Relaxed structures: SrAl2O4

Hydrostatic pressure was applied to SrAl2O4. The atoms and the lattice relaxed at each pressure.

SrAl2O4 (Pnma), relaxed in vdW-DF3-opt1 (Quantum ESPRESSO):
{"group": "Pnma", "cell": {"a": 9.218, "b": 2.922, "c": 10.593}, "sites": [["Al", "4c", 0.0639, 0.25, 0.6073], ["Al", "4c", 0.0788, 0.25, 0.1018], ["O", "4c", 0.0249, 0.75, 0.2147], ["O", "4c", 0.0701, 0.25, 0.4273], ["O", "4c", 0.1105, 0.75, 0.985], ["O", "4c", 0.2025, 0.75, 0.6443], ["Sr", "4c", 0.2431, 0.25, 0.8433]]}

SrAl2O4 (Pnma), relaxed in r2SCAN+rVV10 (our DFT code):
{"group": "Pnma", "cell": {"a": 9.203, "b": 2.901, "c": 10.57}, "sites": [["Al", "4c", 0.0637, 0.25, 0.6066], ["Al", "4c", 0.0785, 0.25, 0.1013], ["O", "4c", 0.0252, 0.75, 0.2141], ["O", "4c", 0.0693, 0.25, 0.4274], ["O", "4c", 0.1099, 0.75, 0.9853], ["O", "4c", 0.2018, 0.75, 0.6431], ["Sr", "4c", 0.2431, 0.25, 0.8427]]}

SrAl2O4 (Pnma), at 2.5 GPa, relaxed in r2SCAN (our DFT code):
{"group": "Pnma", "cell": {"a": 9.184, "b": 2.896, "c": 10.551}, "sites": [["Al", "4c", 0.0637, 0.25, 0.6066], ["Al", "4c", 0.0786, 0.25, 0.1013], ["O", "4c", 0.0251, 0.75, 0.2142], ["O", "4c", 0.0693, 0.25, 0.4273], ["O", "4c", 0.11, 0.75, 0.9853], ["O", "4c", 0.202, 0.75, 0.643], ["Sr", "4c", 0.2431, 0.25, 0.8426]]}

SrAl2O4 (Pnma), at 2.5 GPa, relaxed in PBEsol (our DFT code):
{"group": "Pnma", "cell": {"a": 9.151, "b": 2.902, "c": 10.521}, "sites": [["Al", "4c", 0.064, 0.25, 0.6073], ["Al", "4c", 0.0788, 0.25, 0.1019], ["O", "4c", 0.0246, 0.75, 0.2148], ["O", "4c", 0.0702, 0.25, 0.4271], ["O", "4c", 0.1107, 0.75, 0.9849], ["O", "4c", 0.2029, 0.75, 0.6442], ["Sr", "4c", 0.2431, 0.25, 0.8432]]}

SrAl2O4 (Pnma), at 2.5 GPa, relaxed in vdW-DF3-opt1 (Quantum ESPRESSO):
{"group": "Pnma", "cell": {"a": 9.173, "b": 2.91, "c": 10.546}, "sites": [["Al", "4c", 0.0641, 0.25, 0.6074], ["Al", "4c", 0.079, 0.25, 0.102], ["O", "4c", 0.0245, 0.75, 0.215], ["O", "4c", 0.0703, 0.25, 0.4272], ["O", "4c", 0.1107, 0.75, 0.985], ["O", "4c", 0.2031, 0.75, 0.6443], ["Sr", "4c", 0.2431, 0.25, 0.8433]]}

SrAl2O4 (Pnma), at 2.5 GPa, relaxed in r2SCAN+rVV10 (our DFT code):
{"group": "Pnma", "cell": {"a": 9.159, "b": 2.891, "c": 10.523}, "sites": [["Al", "4c", 0.0638, 0.25, 0.6068], ["Al", "4c", 0.0787, 0.25, 0.1015], ["O", "4c", 0.0247, 0.75, 0.2145], ["O", "4c", 0.0695, 0.25, 0.4273], ["O", "4c", 0.1101, 0.75, 0.9854], ["O", "4c", 0.2025, 0.75, 0.643], ["Sr", "4c", 0.2431, 0.25, 0.8428]]}

SrAl2O4 (Pnma), at 2.5 GPa, relaxed in HSE06 (our DFT code):
{"group": "Pnma", "cell": {"a": 9.163, "b": 2.891, "c": 10.534}, "sites": [["Al", "4c", 0.0637, 0.25, 0.6066], ["Al", "4c", 0.0785, 0.25, 0.1012], ["O", "4c", 0.0253, 0.75, 0.214], ["O", "4c", 0.0695, 0.25, 0.4274], ["O", "4c", 0.1101, 0.75, 0.9851], ["O", "4c", 0.2018, 0.75, 0.6433], ["Sr", "4c", 0.243, 0.25, 0.8425]]}

SrAl2O4 (Pnma), at 5 GPa, relaxed in r2SCAN (our DFT code):
{"group": "Pnma", "cell": {"a": 9.141, "b": 2.886, "c": 10.506}, "sites": [["Al", "4c", 0.0639, 0.25, 0.6068], ["Al", "4c", 0.0788, 0.25, 0.1015], ["O", "4c", 0.0247, 0.75, 0.2146], ["O", "4c", 0.0695, 0.25, 0.4273], ["O", "4c", 0.1101, 0.75, 0.9854], ["O", "4c", 0.2026, 0.75, 0.643], ["Sr", "4c", 0.2431, 0.25, 0.8427]]}

SrAl2O4 (Pnma), at 5 GPa, relaxed in PBEsol (our DFT code):
{"group": "Pnma", "cell": {"a": 9.108, "b": 2.891, "c": 10.476}, "sites": [["Al", "4c", 0.0642, 0.25, 0.6074], ["Al", "4c", 0.079, 0.25, 0.1021], ["O", "4c", 0.0242, 0.75, 0.2151], ["O", "4c", 0.0703, 0.25, 0.4271], ["O", "4c", 0.1109, 0.75, 0.985], ["O", "4c", 0.2035, 0.75, 0.6441], ["Sr", "4c", 0.2431, 0.25, 0.8432]]}

SrAl2O4 (Pnma), at 5 GPa, relaxed in vdW-DF3-opt1 (Quantum ESPRESSO):
{"group": "Pnma", "cell": {"a": 9.131, "b": 2.899, "c": 10.501}, "sites": [["Al", "4c", 0.0643, 0.25, 0.6075], ["Al", "4c", 0.0791, 0.25, 0.1022], ["O", "4c", 0.0241, 0.75, 0.2153], ["O", "4c", 0.0704, 0.25, 0.4271], ["O", "4c", 0.1109, 0.75, 0.985], ["O", "4c", 0.2036, 0.75, 0.6442], ["Sr", "4c", 0.2431, 0.25, 0.8432]]}

SrAl2O4 (Pnma), at 5 GPa, relaxed in r2SCAN+rVV10 (our DFT code):
{"group": "Pnma", "cell": {"a": 9.118, "b": 2.881, "c": 10.479}, "sites": [["Al", "4c", 0.064, 0.25, 0.607], ["Al", "4c", 0.0789, 0.25, 0.1016], ["O", "4c", 0.0244, 0.75, 0.2149], ["O", "4c", 0.0696, 0.25, 0.4272], ["O", "4c", 0.1103, 0.75, 0.9854], ["O", "4c", 0.203, 0.75, 0.643], ["Sr", "4c", 0.2431, 0.25, 0.8428]]}

SrAl2O4 (Pnma), at 5 GPa, relaxed in HSE06 (our DFT code):
{"group": "Pnma", "cell": {"a": 9.12, "b": 2.882, "c": 10.488}, "sites": [["Al", "4c", 0.0638, 0.25, 0.6068], ["Al", "4c", 0.0787, 0.25, 0.1014], ["O", "4c", 0.0248, 0.75, 0.2144], ["O", "4c", 0.0697, 0.25, 0.4273], ["O", "4c", 0.1103, 0.75, 0.9851], ["O", "4c", 0.2025, 0.75, 0.6433], ["Sr", "4c", 0.243, 0.25, 0.8425]]}

SrAl2O4 (Pnma), at 10 GPa, relaxed in r2SCAN (our DFT code):
{"group": "Pnma", "cell": {"a": 9.066, "b": 2.867, "c": 10.423}, "sites": [["Al", "4c", 0.0642, 0.25, 0.6071], ["Al", "4c", 0.079, 0.25, 0.1018], ["O", "4c", 0.024, 0.75, 0.2152], ["O", "4c", 0.0697, 0.25, 0.4272], ["O", "4c", 0.1105, 0.75, 0.9854], ["O", "4c", 0.2035, 0.75, 0.6428], ["Sr", "4c", 0.2431, 0.25, 0.8427]]}

SrAl2O4 (Pnma), at 10 GPa, relaxed in PBEsol (our DFT code):
{"group": "Pnma", "cell": {"a": 9.031, "b": 2.871, "c": 10.393}, "sites": [["Al", "4c", 0.0646, 0.25, 0.6076], ["Al", "4c", 0.0792, 0.25, 0.1023], ["O", "4c", 0.0236, 0.75, 0.2157], ["O", "4c", 0.0706, 0.25, 0.4269], ["O", "4c", 0.1113, 0.75, 0.985], ["O", "4c", 0.2043, 0.75, 0.644], ["Sr", "4c", 0.2432, 0.25, 0.8431]]}

SrAl2O4 (Pnma), at 10 GPa, relaxed in vdW-DF3-opt1 (Quantum ESPRESSO):
{"group": "Pnma", "cell": {"a": 9.055, "b": 2.879, "c": 10.419}, "sites": [["Al", "4c", 0.0647, 0.25, 0.6076], ["Al", "4c", 0.0793, 0.25, 0.1024], ["O", "4c", 0.0235, 0.75, 0.2158], ["O", "4c", 0.0707, 0.25, 0.427], ["O", "4c", 0.1113, 0.75, 0.985], ["O", "4c", 0.2043, 0.75, 0.644], ["Sr", "4c", 0.2431, 0.25, 0.8431]]}

SrAl2O4 (Pnma), at 10 GPa, relaxed in r2SCAN+rVV10 (our DFT code):
{"group": "Pnma", "cell": {"a": 9.045, "b": 2.862, "c": 10.4}, "sites": [["Al", "4c", 0.0643, 0.25, 0.6072], ["Al", "4c", 0.0791, 0.25, 0.1019], ["O", "4c", 0.0238, 0.75, 0.2154], ["O", "4c", 0.0699, 0.25, 0.4271], ["O", "4c", 0.1107, 0.75, 0.9854], ["O", "4c", 0.2038, 0.75, 0.6428], ["Sr", "4c", 0.2431, 0.25, 0.8427]]}

SrAl2O4 (Pnma), at 10 GPa, relaxed in HSE06 (our DFT code):
{"group": "Pnma", "cell": {"a": 9.043, "b": 2.863, "c": 10.406}, "sites": [["Al", "4c", 0.0641, 0.25, 0.6071], ["Al", "4c", 0.079, 0.25, 0.1017], ["O", "4c", 0.0241, 0.75, 0.2151], ["O", "4c", 0.0699, 0.25, 0.4272], ["O", "4c", 0.1106, 0.75, 0.9852], ["O", "4c", 0.2034, 0.75, 0.6432], ["Sr", "4c", 0.2431, 0.25, 0.8426]]}
